Relaxed structures: In3PAsSb

One point defect at a time was put into In3PAsSb: In-on-As antisite (site 1 of 2); P-on-In antisite (site 1 of 6); As-on-In antisite (site 1 of 6). The perfect cell has 24 atoms. Its lattice was held, and the atoms relaxed.

A neutral In-on-As antisite (site 1 of 2) in In3PAsSb (Pm), 24-atom cell, relaxed in PBE (VASP):
24
Lattice="-7.6719 4.4249 -0.0004 7.6719 4.4249 0.0004 -0.0006 4.4249 -10.8616" pbc="T T T"
In -0.065 8.85 -10.781
In -0.13 4.425 -8.228
Sb 3.915 6.601 -8.125
Sb -3.757 6.673 -8.126
As 0.062 8.85 -8.068
In 2.56 8.85 -7.118
In 2.449 4.425 -7.04
In -1.169 6.756 -6.976
In -1.169 10.944 -6.976
P 2.579 4.425 -4.509
P 2.578 8.85 -4.528
P 6.401 6.609 -4.431
P -1.271 6.666 -4.431
In -6.37 6.644 -3.783
In 1.301 6.63 -3.782
In -2.538 4.425 -3.718
In -2.575 8.85 -3.703
As 4.979 4.425 -1.06
Sb 1.249 2.183 -0.969
As -2.508 4.425 -1.007
Sb 1.249 6.667 -0.969
In -3.757 2.25 -0.098
In 7.41 4.425 -0.091
In -3.757 6.6 -0.098

A neutral P-on-In antisite (site 1 of 6) in In3PAsSb (Pm), 24-atom cell, relaxed in PBE (VASP):
24
Lattice="-7.6719 4.4249 -0.0004 7.6719 4.4249 0.0004 -0.0006 4.4249 -10.8616" pbc="T T T"
P 7.514 8.85 -10.794
In -0.124 8.85 -10.703
As 0.06 4.425 -8.158
Sb -3.797 6.643 -8.126
Sb 3.875 6.631 -8.125
As -0.02 8.85 -8.018
In 2.498 4.425 -7.053
In -1.17 6.594 -7.124
In 6.502 6.681 -7.123
In 2.491 8.85 -7.121
P -1.278 6.636 -4.533
P 6.394 6.639 -4.533
P 2.564 8.85 -4.518
P 2.529 4.425 -4.446
In -2.53 4.425 -3.758
In -6.426 6.606 -3.777
In 1.246 6.669 -3.777
In -2.553 8.85 -3.759
As -2.521 4.425 -1.034
As 5.185 4.425 -1.022
Sb 1.184 2.094 -0.89
Sb 1.184 6.756 -0.89
In -3.736 2.238 -0.098
In -3.736 6.612 -0.098

A neutral As-on-In antisite (site 1 of 6) in In3PAsSb (Pm), 24-atom cell, relaxed in PBE (VASP):
24
Lattice="-7.6719 4.4249 -0.0004 7.6719 4.4249 0.0004 -0.0006 4.4249 -10.8616" pbc="T T T"
As 7.501 8.85 -10.765
In -0.117 8.85 -10.706
Sb -3.788 6.635 -8.132
Sb 3.884 6.64 -8.132
As 0.06 4.425 -8.048
As -0.024 8.85 -8.019
In 2.526 4.425 -7.066
In -1.174 6.605 -7.095
In 6.497 6.67 -7.095
In 2.487 8.85 -7.126
P 2.539 4.425 -4.475
P -1.282 6.642 -4.514
P 6.39 6.633 -4.513
P 2.563 8.85 -4.525
In -2.534 4.425 -3.753
In -6.418 6.616 -3.799
In 1.254 6.659 -3.799
In -2.563 8.85 -3.764
As 5.101 4.425 -1.057
As -2.518 4.425 -1.031
Sb 1.216 2.149 -0.93
Sb 1.216 6.7 -0.93
In -3.739 2.241 -0.101
In -3.739 6.609 -0.101
